Relaxed structures: Ba3Ga4Si2

In Ba3Ga4Si2, one Si atom in 6 was replaced by Al, Cu or Ge. All runs used one cell of 27 atoms, in which the atoms and the lattice relaxed.

Al substituting for Si in Ba3Ga4Si2 (C2/m), 1 in 6, relaxed in r2SCAN:
27
Lattice="0.2888 0 -9.0897 6.3614 -6.5014 0.009 -6.3614 -6.5014 -0.009" pbc="T T T"
Ba 0.288 -8.691 -9.073
Ba 0.288 -4.311 -9.073
Ga -3.252 -8.661 -8.581
Ga 3.115 -6.501 -8.587
Ga -3.252 -4.341 -8.581
Si 1.626 -10.826 -6.584
Si 1.631 -6.501 -6.566
Si 1.626 -2.177 -6.584
Ba -1.964 -6.501 -6.101
Ba 4.408 -8.671 -6.044
Ba 4.408 -4.332 -6.044
Ga 0.868 -8.682 -5.559
Ga -5.468 -6.501 -5.551
Ga 0.868 -4.321 -5.559
Ga -0.584 -8.69 -3.538
Ga 5.767 -6.501 -3.524
Ga -0.584 -4.313 -3.538
Ba 2.224 -10.798 -3.028
Ba 2.286 -6.501 -3.05
Ba 2.224 -2.205 -3.028
Si -1.33 -10.849 -2.525
Al -1.347 -6.501 -2.522
Si -1.33 -2.154 -2.525
Ga 3.54 -8.67 -0.493
Ga -2.841 -6.501 -0.49
Ga 3.54 -4.333 -0.493
Ba -6.35 -6.501 -0.008

Al substituting for Si in Ba3Ga4Si2 (C2/m), 1 in 6, relaxed in PBEsol:
27
Lattice="0.3554 0 -8.9816 6.2539 -6.4588 -0.0411 -6.2539 -6.4588 0.0411" pbc="T T T"
Ba 0.35 -8.634 -8.966
Ba 0.35 -4.284 -8.966
Ba -5.888 -6.459 -8.94
Ga 3.121 -6.459 -8.508
Ga -3.134 -8.608 -8.446
Ga -3.134 -4.31 -8.446
Si 1.645 -10.756 -6.515
Si 1.65 -6.459 -6.5
Si 1.645 -2.161 -6.515
Ba 4.383 -8.609 -6.009
Ba -1.878 -6.459 -6.007
Ba 4.383 -4.309 -6.009
Ga 0.904 -8.624 -5.5
Ga 0.904 -4.293 -5.5
Ga -5.317 -6.459 -5.435
Ga -0.547 -8.64 -3.492
Ga 5.695 -6.459 -3.526
Ga -0.547 -4.277 -3.492
Ba 2.212 -10.726 -3.004
Ba 2.268 -6.459 -3.037
Ba 2.212 -2.191 -3.004
Si -1.286 -10.779 -2.484
Al -1.309 -6.459 -2.488
Si -1.286 -2.139 -2.484
Ga 3.489 -8.611 -0.519
Ga -2.788 -6.459 -0.457
Ga 3.489 -4.307 -0.519

Cu substituting for Si in Ba3Ga4Si2 (C2/m), 1 in 6, relaxed in r2SCAN:
27
Lattice="0.3051 0 -9.0483 6.3299 -6.5059 -0.0034 -6.3299 -6.5059 0.0034" pbc="T T T"
Ga -3.228 -8.647 -8.546
Ga 3.152 -6.506 -8.523
Ga -3.228 -4.365 -8.546
Si 1.623 -10.838 -6.567
Si 1.623 -2.174 -6.567
Si 1.616 -6.506 -6.541
Ba 4.391 -8.69 -6.023
Ba -1.929 -6.506 -5.992
Ba 4.391 -4.322 -6.023
Ga -5.483 -6.506 -5.555
Ga 0.874 -8.697 -5.51
Ga 0.874 -4.314 -5.51
Ga -0.59 -8.642 -3.477
Ga 5.748 -6.506 -3.503
Ga -0.59 -4.37 -3.477
Ba -4.061 -8.683 -3.005
Ba 2.212 -6.506 -3.038
Ba -4.061 -4.328 -3.005
Si -1.312 -10.857 -2.525
Cu -1.307 -6.506 -2.514
Si -1.312 -2.155 -2.525
Ga -2.777 -6.506 -0.554
Ga 3.535 -8.676 -0.502
Ga 3.535 -4.336 -0.502
Ba -0.025 -8.661 -0.018
Ba -6.314 -6.506 -0.01
Ba -0.025 -4.35 -0.018

Cu substituting for Si in Ba3Ga4Si2 (C2/m), 1 in 6, relaxed in PBEsol:
27
Lattice="0.3651 0 -8.9337 6.2204 -6.4566 -0.049 -6.2204 -6.4566 0.049" pbc="T T T"
Ga -3.111 -8.582 -8.408
Ga 3.17 -6.457 -8.421
Ga -3.111 -4.331 -8.408
Si 1.634 -10.758 -6.495
Si 1.642 -6.457 -6.46
Si 1.634 -2.155 -6.495
Ba 4.355 -8.625 -5.979
Ba 4.355 -4.289 -5.979
Ba -1.852 -6.457 -5.889
Ga -5.358 -6.457 -5.459
Ga 0.904 -8.632 -5.448
Ga 0.904 -4.282 -5.448
Ga 5.66 -6.457 -3.509
Ga -0.551 -8.582 -3.421
Ga -0.551 -4.332 -3.421
Ba 2.186 -6.457 -3.01
Ba -3.967 -8.608 -2.94
Ba -3.967 -4.305 -2.94
Si -1.276 -10.773 -2.488
Cu -1.263 -6.457 -2.475
Si -1.276 -2.141 -2.488
Ga 3.481 -8.612 -0.526
Ga -2.715 -6.457 -0.526
Ga 3.481 -4.302 -0.526
Ba -0.021 -8.593 -0.012
Ba -6.207 -6.457 0.027
Ba -0.021 -4.32 -0.012

Ge substituting for Si in Ba3Ga4Si2 (C2/m), 1 in 6, relaxed in r2SCAN:
27
Lattice="0.2638 0 -9.0546 6.3493 -6.4729 0.0261 -6.3493 -6.4729 -0.0261" pbc="T T T"
Ba 6.606 -6.473 -9.024
Ga -3.252 -8.638 -8.554
Ga -3.252 -4.308 -8.554
Ga 3.099 -6.473 -8.536
Si 1.611 -10.789 -6.544
Si 1.606 -6.473 -6.547
Si 1.611 -2.157 -6.544
Ba 4.37 -8.625 -6.014
Ba -1.973 -6.473 -6.026
Ba 4.37 -4.321 -6.014
Ga 0.848 -8.635 -5.553
Ga -5.501 -6.473 -5.565
Ga 0.848 -4.31 -5.553
Ga -0.561 -8.669 -3.524
Ga 5.77 -6.473 -3.485
Ga -0.561 -4.277 -3.524
Ba -4.097 -8.624 -3.042
Ba 2.237 -6.473 -3.024
Ba -4.097 -4.321 -3.042
Si -1.347 -10.799 -2.509
Ge -1.346 -6.473 -2.512
Si -1.347 -2.147 -2.509
Ga 3.505 -8.629 -0.499
Ga -2.862 -6.473 -0.483
Ga 3.505 -4.316 -0.499
Ba -0.005 -8.633 -0.002
Ba -0.005 -4.313 -0.002

Ge substituting for Si in Ba3Ga4Si2 (C2/m), 1 in 6, relaxed in PBEsol:
27
Lattice="0.3291 0 -8.9499 6.2443 -6.4331 -0.0231 -6.2443 -6.4331 0.0231" pbc="T T T"
Ba 6.567 -6.433 -8.968
Ga 3.107 -6.433 -8.457
Ga -3.136 -8.585 -8.423
Ga -3.136 -4.281 -8.423
Si 1.63 -10.723 -6.478
Si 1.624 -6.433 -6.483
Si 1.63 -2.143 -6.478
Ba 4.344 -8.571 -5.976
Ba 4.344 -4.295 -5.976
Ba -1.896 -6.433 -5.943
Ga 0.881 -8.582 -5.494
Ga -5.362 -6.433 -5.457
Ga 0.881 -4.284 -5.494
Ga -0.528 -8.615 -3.478
Ga 5.698 -6.433 -3.488
Ga -0.528 -4.251 -3.478
Ba -4.007 -8.573 -2.976
Ba 2.227 -6.433 -3.007
Ba -4.007 -4.293 -2.976
Si -1.302 -10.733 -2.469
Ge -1.299 -6.433 -2.472
Si -1.302 -2.134 -2.469
Ga 3.454 -8.576 -0.524
Ga -2.808 -6.433 -0.461
Ga 3.454 -4.29 -0.524
Ba -0.004 -8.581 0
Ba -0.004 -4.285 0
